Crystal record: Pd4Au4Ag (I4/mmm)

The starting structure is a calculated one from the Alexandria database (agm006044698).

We optimised the atoms and lattice with plane-wave r2SCAN in our DFT code, keeping the symmetry. We then ran the hybrid HSE06 (our DFT code) on the result. For comparison we relaxed it with PBEsol (our DFT code) and the machine-learned potential PET-MAD-S 1.6.

Computing times, on virtual CPUs of a shared AMD EPYC server
Method | k-points | One run
r2SCAN (our DFT code) | 8×8×8 | 75 s on 1 CPU
r2SCAN (VASP) | 8×8×8 | not given
PBEsol (our DFT code) | 8×8×8 | 45 s on 1 CPU
mBEEF (VASP) | 8×8×8 | not given
r2SCAN+SOC (our DFT code) | 8×8×8 | 84 s on 2 CPUs
HSE06 (our DFT code) | 8×8×8 | 76 s on 16 CPUs
PET-MAD-S 1.6 | n/a | under 1 s on 1 CPU
One run is the wall time to compute the 9-atom cell from scratch, at fixed geometry with those k-points, plus any analysis of its bands, orbitals and charges, which differs between methods.

HSE06 tends to make a metal's bands too wide and its moments too large, so a GGA is often nearer to measurement. The density of states is a broadened average over interpolated bands, and can be 20% or more from the value at the Fermi level itself.

Property | Method and value
Formation energy (eV/atom) | r2SCAN gives −0.104, PBEsol gives −0.081, PET-MAD-S 1.6 gives −0.072
Volume per atom (Å³) | r2SCAN gives 16.27, PBEsol gives 15.80, PET-MAD-S 1.6 gives 16.39
Bulk modulus (GPa) | PBEsol gives 181, PET-MAD-S 1.6 gives 134
Density of states at E_F (states/eV per atom) | r2SCAN gives 0.52, HSE06 gives 0.28, PBEsol gives 0.62
Shear modulus (GPa) | PBEsol gives 47, PET-MAD-S 1.6 gives 35
Debye temperature from elasticity (K) | PBEsol gives 235, PET-MAD-S 1.6 gives 203
Highest phonon at Γ (cm⁻¹) | PBEsol gives 182, PET-MAD-S 1.6 gives 167

It has no band gap in r2SCAN, and the states at the Fermi level are mainly Pd d. It has none in HSE06 either.

At 0 K, PBEsol finds no imaginary vibration at the zone centre.

The crystal is tetragonal (I4/mmm). Its primitive cell in POSCAR format:
Pd4Au4Ag
1.0
-4.2486 4.2486 2.0284
4.2486 -4.2486 2.0284
4.2486 4.2486 -2.0284
Pd Ag Au
4 1 4
Direct
0 0.3369 0.3369
0 0.6631 0.6631
0.3369 0 0.3369
0.6631 0 0.6631
0 0 0
0.3318 0.3318 0.6635
0.6682 0.6682 0.3365
0.3318 0.6682 0
0.6682 0.3318 0